Relaxed structures: K2ReCl6

In K2ReCl6, every K atom was replaced by Na or Cs. Each began in the structure of K2ReCl6, and the atoms and the lattice relaxed within its symmetry.

K2ReCl6 (Fm-3m), spin-polarized, unstable to distortion according to a learned potential, relaxed in PBEsol (VASP):
{"group": "Fm-3m", "cell": {"a": 9.774}, "sites": [["Cl", "24e", 0, 0, 0.2403], ["K", "8c", 0.25, 0.25, 0.25], ["Re", "4a", 0, 0, 0]]}
